Relaxed structures: AgInSn

In AgInSn, every In atom was replaced by Cu, Pd or Sb. Each began in the structure of AgInSn, and the atoms and the lattice relaxed within its symmetry.

AgInSn (Amm2), relaxed in r2SCAN:
{"group": "Amm2", "cell": {"a": 3.056, "b": 3.485, "c": 12.995}, "sites": [["Ag", "2a", 0, 0, 0.9991], ["In", "2b", 0.5, 0, 0.3532], ["Sn", "2b", 0.5, 0, 0.6508]]}

AgInSn (Amm2), relaxed in PBEsol:
{"group": "Amm2", "cell": {"a": 3.043, "b": 3.447, "c": 12.824}, "sites": [["Ag", "2a", 0, 0, 0.9994], ["In", "2b", 0.5, 0, 0.3539], ["Sn", "2b", 0.5, 0, 0.6497]]}

AgInSn (Amm2), relaxed in r2SCAN+SOC:
{"group": "Amm2", "cell": {"a": 3.055, "b": 3.482, "c": 12.988}, "sites": [["Ag", "2a", 0, 0, 0.9989], ["In", "2b", 0.5, 0, 0.3532], ["Sn", "2b", 0.5, 0, 0.6509]]}

AgCuSn (Amm2), unstable to distortion according to a learned potential, relaxed in PBEsol:
{"group": "Amm2", "cell": {"a": 2.989, "b": 2.936, "c": 12.319}, "sites": [["Ag", "2a", 0, 0, 0.0152], ["Cu", "2b", 0.5, 0, 0.6501], ["Sn", "2b", 0.5, 0, 0.3317]]}

AgCuSn (Amm2), unstable to distortion according to a learned potential, relaxed in r2SCAN+SOC:
{"group": "Amm2", "cell": {"a": 3.018, "b": 2.925, "c": 12.615}, "sites": [["Ag", "2a", 0, 0, 0.0169], ["Cu", "2b", 0.5, 0, 0.6503], ["Sn", "2b", 0.5, 0, 0.3298]]}

AgSbSn (Amm2), relaxed in r2SCAN+SOC:
{"group": "Amm2", "cell": {"a": 3.058, "b": 4.08, "c": 11.738}, "sites": [["Ag", "2a", 0, 0, 0.0017], ["Sb", "2b", 0.5, 0, 0.355], ["Sn", "2b", 0.5, 0, 0.6463]]}

AgPdSn (Amm2), held on the lattice of AgInSn, relaxed in r2SCAN:
{"group": "Amm2", "cell": {"a": 3.059, "b": 3.485, "c": 12.988}, "sites": [["Ag", "2a", 0, 0, 0.975], ["Pd", "2b", 0.5, 0, 0.3426], ["Sn", "2b", 0.5, 0, 0.6854]]}

AgPdSn (Amm2), held on the lattice of AgInSn, relaxed in PBEsol:
{"group": "Amm2", "cell": {"a": 3.043, "b": 3.447, "c": 12.824}, "sites": [["Ag", "2a", 0, 0, 0.9781], ["Pd", "2b", 0.5, 0, 0.3434], ["Sn", "2b", 0.5, 0, 0.6816]]}

AgPdSn (Amm2), held on the lattice of AgInSn, relaxed in r2SCAN+SOC:
{"group": "Amm2", "cell": {"a": 3.055, "b": 3.483, "c": 12.986}, "sites": [["Ag", "2a", 0, 0, 0.975], ["Pd", "2b", 0.5, 0, 0.3427], ["Sn", "2b", 0.5, 0, 0.6853]]}
